Relaxed structures: Mg5ZnO6

In Mg5ZnO6, a fraction x of the Mg atoms was replaced by Cd. Every composition used one cell of 12 atoms with 5 of these sites, and the atoms and the lattice relaxed.

Mg5ZnO6 (P-4m2), relaxed in PBEsol+D3(BJ)+U (VASP):
{"group": "P-4m2", "cell": {"a": 5.535, "c": 5.486}, "sites": [["Mg", "1c", 0.5, 0.5, 0.5], ["Mg", "4j", 0, 0.2504, 0.753], ["O", "1a", 0, 0, 0], ["O", "1d", 0, 0, 0.5], ["O", "4k", 0.252, 0.5, 0.7556], ["Zn", "1b", 0.5, 0.5, 0]]}

Mg5ZnO6 (P-4m2), relaxed in r2SCAN+D3(BJ) (our DFT code):
{"group": "P-4m2", "cell": {"a": 5.561, "c": 5.548}, "sites": [["Mg", "1c", 0.5, 0.5, 0.5], ["Mg", "4j", 0, 0.2492, 0.751], ["O", "1a", 0, 0, 0], ["O", "1d", 0, 0, 0.5], ["O", "4k", 0.2487, 0.5, 0.7475], ["Zn", "1b", 0.5, 0.5, 0]]}

Mg5ZnO6 (P-4m2), relaxed in mBEEF (VASP):
{"group": "P-4m2", "cell": {"a": 5.569, "c": 5.573}, "sites": [["Mg", "1c", 0.5, 0.5, 0.5], ["Mg", "4j", 0, 0.2489, 0.7503], ["O", "1a", 0, 0, 0], ["O", "1d", 0, 0, 0.5], ["O", "4k", 0.2479, 0.5, 0.7453], ["Zn", "1b", 0.5, 0.5, 0]]}

Mg5ZnO6 (P-4m2), relaxed in PBEsol0 (our DFT code):
{"group": "P-4m2", "cell": {"a": 5.548, "c": 5.531}, "sites": [["Mg", "1c", 0.5, 0.5, 0.5], ["Mg", "4j", 0, 0.2494, 0.7511], ["O", "1a", 0, 0, 0], ["O", "1d", 0, 0, 0.5], ["O", "4k", 0.2489, 0.5, 0.7482], ["Zn", "1b", 0.5, 0.5, 0]]}

Mg4CdZnO6 (Pm), relaxed in HSE06 (our DFT code):
{"group": "Pm", "cell": {"a": 5.637, "b": 5.649, "c": 5.766, "beta": 90.08}, "sites": [["Cd", "1a", 0.2497, 0, 0.2498], ["Mg", "1a", 0.2489, 0, 0.7509], ["Mg", "1b", 0.5039, 0.5, 0.5057], ["Mg", "2c", 0.7507, 0.2521, 0.993], ["O", "1a", 0.5101, 0, 0.9751], ["O", "1a", 0.99, 0, 0.9752], ["O", "1b", 0.7471, 0.5, 0.2482], ["O", "1b", 0.7476, 0.5, 0.7513], ["O", "2c", 0.2525, 0.2593, 0.5253], ["Zn", "1b", 0.9965, 0.5, 0.5073]]}

Mg4CdZnO6 (Pm), relaxed in PBEsol (our DFT code):
{"group": "Pm", "cell": {"a": 5.636, "b": 5.662, "c": 5.761, "beta": 90.28}, "sites": [["Cd", "1a", 0.2511, 0, 0.25], ["Mg", "1a", 0.2476, 0, 0.7505], ["Mg", "1b", 0.5037, 0.5, 0.5044], ["Mg", "2c", 0.7517, 0.2523, 0.9941], ["O", "1a", 0.5104, 0, 0.975], ["O", "1a", 0.9902, 0, 0.9758], ["O", "1b", 0.7477, 0.5, 0.2486], ["O", "1b", 0.7489, 0.5, 0.7511], ["O", "2c", 0.2507, 0.26, 0.5249], ["Zn", "1b", 0.9957, 0.5, 0.5065]]}

Mg4CdZnO6 (Pm), relaxed in r2SCAN (our DFT code):
{"group": "Pm", "cell": {"a": 5.632, "b": 5.646, "c": 5.767, "beta": 90.08}, "sites": [["Cd", "1a", 0.2493, 0, 0.2501], ["Mg", "1a", 0.2487, 0, 0.7509], ["Mg", "1b", 0.5042, 0.5, 0.5055], ["Mg", "2c", 0.7509, 0.2522, 0.993], ["O", "1a", 0.5102, 0, 0.9743], ["O", "1a", 0.9898, 0, 0.9745], ["O", "1b", 0.7476, 0.5, 0.2483], ["O", "1b", 0.7481, 0.5, 0.751], ["O", "2c", 0.252, 0.2598, 0.5263], ["Zn", "1b", 0.9964, 0.5, 0.5069]]}

Mg4CdZnO6 (Pm), relaxed in mBEEF (VASP):
{"group": "Pm", "cell": {"a": 5.648, "b": 5.652, "c": 5.771, "beta": 90.38}, "sites": [["Cd", "1a", 0.25, 0, 0.2478], ["Mg", "1a", 0.2508, 0, 0.7494], ["Mg", "1b", 0.5039, 0.5, 0.5023], ["Mg", "2c", 0.7509, 0.2519, 0.9931], ["O", "1a", 0.512, 0, 0.973], ["O", "1a", 0.9897, 0, 0.9692], ["O", "1b", 0.7435, 0.5, 0.7528], ["O", "1b", 0.7456, 0.5, 0.2472], ["O", "2c", 0.254, 0.2599, 0.5263], ["Zn", "1b", 0.9947, 0.5, 0.5196]]}

Mg4CdZnO6 (Pm), relaxed in PBEsol0 (our DFT code):
{"group": "Pm", "cell": {"a": 5.594, "b": 5.614, "c": 5.722, "beta": 90.16}, "sites": [["Cd", "1a", 0.2502, 0, 0.2499], ["Mg", "1a", 0.2484, 0, 0.7505], ["Mg", "1b", 0.5036, 0.5, 0.5053], ["Mg", "2c", 0.7512, 0.2522, 0.9935], ["O", "1a", 0.5099, 0, 0.9757], ["O", "1a", 0.9903, 0, 0.976], ["O", "1b", 0.748, 0.5, 0.2487], ["O", "1b", 0.7486, 0.5, 0.751], ["O", "2c", 0.2512, 0.2595, 0.5245], ["Zn", "1b", 0.9961, 0.5, 0.5069]]}

Mg2Cd3ZnO6 (C2), relaxed in r2SCAN (our DFT code):
{"group": "C2", "cell": {"a": 8.242, "b": 8.38, "c": 5.893, "beta": 91.48}, "sites": [["Cd", "2b", 0, 0.4984, 0.5], ["Cd", "4c", 0.1254, 0.1245, 0.2488], ["Mg", "4c", 0.1202, 0.8715, 0.759], ["O", "2a", 0, 0.9746, 0], ["O", "2b", 0, 0.9758, 0.5], ["O", "4c", 0.1117, 0.6379, 0.7737], ["O", "4c", 0.1376, 0.3874, 0.2266], ["Zn", "2a", 0, 0.5087, 0]]}

Mg2Cd3ZnO6 (C2), relaxed in PBEsol+D3(BJ)+U (VASP):
{"group": "C2", "cell": {"a": 8.165, "b": 8.293, "c": 5.818, "beta": 91.97}, "sites": [["Cd", "2b", 0, 0.4986, 0.5], ["Cd", "4c", 0.1252, 0.1255, 0.2501], ["Mg", "4c", 0.122, 0.871, 0.7614], ["O", "2a", 0, 0.9738, 0], ["O", "2b", 0, 0.9749, 0.5], ["O", "4c", 0.1104, 0.6359, 0.7831], ["O", "4c", 0.135, 0.3895, 0.2199], ["Zn", "2a", 0, 0.5089, 0]]}

Mg2Cd3ZnO6 (C2), relaxed in r2SCAN+D3(BJ) (our DFT code):
{"group": "C2", "cell": {"a": 8.206, "b": 8.361, "c": 5.875, "beta": 91.64}, "sites": [["Cd", "2b", 0, 0.4977, 0.5], ["Cd", "4c", 0.1251, 0.1247, 0.2493], ["Mg", "4c", 0.1201, 0.8714, 0.7591], ["O", "2a", 0, 0.9743, 0], ["O", "2b", 0, 0.9758, 0.5], ["O", "4c", 0.1114, 0.6381, 0.7738], ["O", "4c", 0.1377, 0.3874, 0.2266], ["Zn", "2a", 0, 0.509, 0]]}

Mg2Cd3ZnO6 (C2), relaxed in mBEEF (VASP):
{"group": "C2", "cell": {"a": 8.295, "b": 8.402, "c": 5.933, "beta": 91.54}, "sites": [["Cd", "2b", 0, 0.4973, 0.5], ["Cd", "4c", 0.1255, 0.1234, 0.2473], ["Mg", "4c", 0.1202, 0.8715, 0.7582], ["O", "2a", 0, 0.9717, 0], ["O", "2b", 0, 0.9746, 0.5], ["O", "4c", 0.112, 0.6389, 0.7719], ["O", "4c", 0.1389, 0.3878, 0.2268], ["Zn", "2a", 0, 0.5133, 0]]}

Mg2Cd3ZnO6 (C2), relaxed in PBEsol0 (our DFT code):
{"group": "C2", "cell": {"a": 8.196, "b": 8.292, "c": 5.846, "beta": 91.13}, "sites": [["Cd", "2b", 0, 0.5, 0.5], ["Cd", "4c", 0.1257, 0.124, 0.2479], ["Mg", "4c", 0.1209, 0.8719, 0.7582], ["O", "2a", 0, 0.9762, 0], ["O", "2b", 0, 0.9773, 0.5], ["O", "4c", 0.1128, 0.6369, 0.7725], ["O", "4c", 0.1366, 0.3867, 0.2279], ["Zn", "2a", 0, 0.5077, 0]]}

MgCd4ZnO6 (Pm), relaxed in PBEsol (our DFT code):
{"group": "Pm", "cell": {"a": 5.946, "b": 6.039, "c": 5.964, "beta": 90.95}, "sites": [["Cd", "1a", 0.7481, 0, 0.7547], ["Cd", "1b", 0.4978, 0.5, 0.5028], ["Cd", "2c", 0.0011, 0.2498, 0.2481], ["Mg", "1a", 0.2557, 0, 0.7593], ["O", "1a", 0.024, 0, 0.5129], ["O", "1a", 0.0272, 0, 0.9911], ["O", "1b", 0.2611, 0.5, 0.2227], ["O", "1b", 0.7359, 0.5, 0.2255], ["O", "2c", 0.4782, 0.2505, 0.7712], ["Zn", "1b", 0.4916, 0.5, 0.9924]]}

MgCd4ZnO6 (Pm), relaxed in r2SCAN (our DFT code):
{"group": "Pm", "cell": {"a": 5.958, "b": 6.055, "c": 5.974, "beta": 91.13}, "sites": [["Cd", "1a", 0.7483, 0, 0.7545], ["Cd", "1b", 0.498, 0.5, 0.5028], ["Cd", "2c", 0.0014, 0.2497, 0.248], ["Mg", "1a", 0.2558, 0, 0.7601], ["O", "1a", 0.0254, 0, 0.5137], ["O", "1a", 0.0289, 0, 0.9907], ["O", "1b", 0.2609, 0.5, 0.222], ["O", "1b", 0.7357, 0.5, 0.2249], ["O", "2c", 0.477, 0.2499, 0.7715], ["Zn", "1b", 0.4902, 0.5, 0.9922]]}

MgCd4ZnO6 (Pm), relaxed in PBEsol0 (our DFT code):
{"group": "Pm", "cell": {"a": 5.903, "b": 6.005, "c": 5.918, "beta": 90.84}, "sites": [["Cd", "1a", 0.7477, 0, 0.7545], ["Cd", "1b", 0.4976, 0.5, 0.5032], ["Cd", "2c", 0.0019, 0.2497, 0.2474], ["Mg", "1a", 0.2551, 0, 0.759], ["O", "1a", 0.0236, 0, 0.5123], ["O", "1a", 0.026, 0, 0.9908], ["O", "1b", 0.2605, 0.5, 0.2246], ["O", "1b", 0.7371, 0.5, 0.2266], ["O", "2c", 0.4784, 0.2501, 0.7705], ["Zn", "1b", 0.4916, 0.5, 0.9932]]}

Cd5ZnO6 (P-4m2), relaxed in HSE06 (our DFT code):
{"group": "P-4m2", "cell": {"a": 6.15, "c": 6.029}, "sites": [["Cd", "1c", 0.5, 0.5, 0.5], ["Cd", "4j", 0, 0.255, 0.7546], ["O", "1a", 0, 0, 0], ["O", "1d", 0, 0, 0.5], ["O", "4k", 0.2616, 0.5, 0.7722], ["Zn", "1b", 0.5, 0.5, 0]]}

Cd5ZnO6 (P-4m2), relaxed in PBEsol (our DFT code):
{"group": "P-4m2", "cell": {"a": 6.124, "c": 6.011}, "sites": [["Cd", "1c", 0.5, 0.5, 0.5], ["Cd", "4j", 0, 0.2555, 0.7541], ["O", "1a", 0, 0, 0], ["O", "1d", 0, 0, 0.5], ["O", "4k", 0.2627, 0.5, 0.7737], ["Zn", "1b", 0.5, 0.5, 0]]}

Cd5ZnO6 (P-4m2), relaxed in r2SCAN (our DFT code):
{"group": "P-4m2", "cell": {"a": 6.146, "c": 6.023}, "sites": [["Cd", "1c", 0.5, 0.5, 0.5], ["Cd", "4j", 0, 0.2555, 0.7544], ["O", "1a", 0, 0, 0], ["O", "1d", 0, 0, 0.5], ["O", "4k", 0.2627, 0.5, 0.7742], ["Zn", "1b", 0.5, 0.5, 0]]}

Cd5ZnO6 (P-4m2), relaxed in PBEsol+D3(BJ)+U (VASP):
{"group": "P-4m2", "cell": {"a": 6.092, "c": 5.937}, "sites": [["Cd", "1c", 0.5, 0.5, 0.5], ["Cd", "4j", 0, 0.2579, 0.7549], ["O", "1a", 0, 0, 0], ["O", "1d", 0, 0, 0.5], ["O", "4k", 0.2669, 0.5, 0.7821], ["Zn", "1b", 0.5, 0.5, 0]]}

Cd5ZnO6 (P-4m2), relaxed in r2SCAN+D3(BJ) (our DFT code):
{"group": "P-4m2", "cell": {"a": 6.129, "c": 6.003}, "sites": [["Cd", "1c", 0.5, 0.5, 0.5], ["Cd", "4j", 0, 0.2556, 0.7542], ["O", "1a", 0, 0, 0], ["O", "1d", 0, 0, 0.5], ["O", "4k", 0.2627, 0.5, 0.7744], ["Zn", "1b", 0.5, 0.5, 0]]}

Cd5ZnO6 (P-4m2), relaxed in mBEEF (VASP):
{"group": "P-4m2", "cell": {"a": 6.195, "c": 6.076}, "sites": [["Cd", "1c", 0.5, 0.5, 0.5], ["Cd", "4j", 0, 0.2551, 0.7547], ["O", "1a", 0, 0, 0], ["O", "1d", 0, 0, 0.5], ["O", "4k", 0.2622, 0.5, 0.7731], ["Zn", "1b", 0.5, 0.5, 0]]}

Cd5ZnO6 (P-4m2), relaxed in PBEsol0 (our DFT code):
{"group": "P-4m2", "cell": {"a": 6.085, "c": 5.964}, "sites": [["Cd", "1c", 0.5, 0.5, 0.5], ["Cd", "4j", 0, 0.2552, 0.7544], ["O", "1a", 0, 0, 0], ["O", "1d", 0, 0, 0.5], ["O", "4k", 0.2618, 0.5, 0.7725], ["Zn", "1b", 0.5, 0.5, 0]]}
